Tetragonal Ti3TaNb4Ru8 from first principles

The starting structure is that of NbRu (Pm-3m), with 1/8 of the Nb replaced by Ta and 3/8 of the Nb replaced by Ti in one ordered arrangement.

We optimised the atoms and lattice with plane-wave r2SCAN in VASP, keeping the symmetry. For comparison we relaxed it with PBE (VASP) and the machine-learned potential PET-OMat-S.

Computing times, on virtual CPUs of a shared server
Method | k-points | One run
r2SCAN (VASP) | 10×10×1 | not given
r2SCAN (GPAW) | 10×10×1 | 13 min on 8 CPUs
PBE (VASP) | 10×10×1 | not given
SCAN (VASP) | 10×10×1 | not given
PET-OMat-S | n/a | under 1 s on 1 CPU
One run is the wall time to compute the 16-atom cell from scratch, at fixed geometry with those k-points, plus any analysis of its bands, orbitals and charges, which differs between methods.

The density of states is a broadened average over interpolated bands, and can be 20% or more from the value at the Fermi level itself. The k-mesh alone can make changes of about 3% in the density of states, so its trend here is hardly resolved.

The crystal is tetragonal (P4mm). Its primitive cell in POSCAR format:
Ti3TaNb4Ru8
1.0
0 0 3.0602
-3.0602 0 0
0 -26.121 0
Ti Nb Ru Ta
3 4 8 1
Direct
0 0 0.1271
0 0 0.3732
0 0 0.7496
0 0 0.2502
0 0 0.4965
0 0 0.626
0 0 0.8734
0.5 0.5 0.0666
0.5 0.5 0.1834
0.5 0.5 0.3152
0.5 0.5 0.431
0.5 0.5 0.5641
0.5 0.5 0.6895
0.5 0.5 0.8058
0.5 0.5 0.9446
0 0 0.0037

Property | Method and value
Formation energy (eV/atom) | r2SCAN gives −0.492, PBE gives −0.428, PET-OMat-S gives −0.409
Volume per atom (Å³) | r2SCAN gives 15.29, PBE gives 15.44, PET-OMat-S gives 15.53
Bulk modulus (GPa) | PET-OMat-S gives 216
Density of states within 0.4 eV of E_F (states/eV per atom) | r2SCAN gives 0.71, PBE gives 0.79

It has no band gap in r2SCAN, and the states at the Fermi level are mainly Ru d and Nb d.

At 0 K, PET-OMat-S finds it unstable, with imaginary vibration in a supercell of 64 atoms (down to 52i cm⁻¹).